Monoclinic HfZrPtSe6 from first principles

The starting structure is that of PtSe2 (P-3m1), with 1/3 of the Pt replaced by Zr and 1/3 of the Pt replaced by Hf in one ordered arrangement.

How was it computed?
Our DFT code relaxed the cell in r2SCAN+rVV10, with our DFT code's soft PAW datasets, plane waves to 500 eV, Gaussian smearing of 0.02 eV. A copy was also relaxed with rVV10 (our DFT code).

Computing times, on virtual CPUs of a shared AMD EPYC server
Method | k-points | One run
r2SCAN+rVV10 (our DFT code) | 7×7×3 | 3.1 min on 1 CPU
r2SCAN+rVV10 (VASP) | 7×7×3 | not given
rVV10 (our DFT code) | 7×7×3 | 1.9 min on 1 CPU
r2SCAN (our DFT code) | 7×7×3 | 1.8 min on 1 CPU
MS-B86bl (VASP) | 7×7×3 | not given
HSE06 (our DFT code) | 4×4×2 | 88 s on 2 CPUs
DD-r2SCANH (our DFT code) | 4×4×2 | 94 s on 2 CPUs
One run is the wall time to compute the 9-atom cell from scratch, at fixed geometry with those k-points, plus any analysis of its bands, orbitals and charges, which differs between methods. One run of DD-r2SCANH (our DFT code) leaves out the run for its permittivity.

Where are the atoms?
data_HfZrPtSe6
_symmetry_space_group_name_H-M 'Cm'
_symmetry_Int_Tables_number 8
_cell_length_a 14.151
_cell_length_b 3.746
_cell_length_c 8.568
_cell_angle_alpha 90
_cell_angle_beta 106.98
_cell_angle_gamma 90
loop_
_atom_site_label
_atom_site_fract_x
_atom_site_fract_y
_atom_site_fract_z
Se1 0.8196 0 0.8753
Se2 0.1934 0 0.1224
Se3 0.4642 0 0.1891
Se4 0.8622 0 0.4614
Se5 0.1403 0 0.5363
Se6 0.528 0 0.83
Zr1 0.6551 0 0.3119
Hf1 0.3329 0 0.659
Pt1 0.0043 0 0.0146

Hf has 6 Se at 2.62 to 2.72 Å; Zr has 6 Se at 2.60 to 2.83 Å; Pt has 6 Se at 2.54 to 2.56 Å.

What does the calculation predict?
Method | Formation energy (eV/atom) | Bulk modulus (GPa) | Shear modulus (GPa)
r2SCAN+rVV10 | −1.136 | n/a | n/a
rVV10 | −0.937 | 36 | 20

What is known of its stability?
At 0 K, rVV10 finds no imaginary vibration at the zone centre.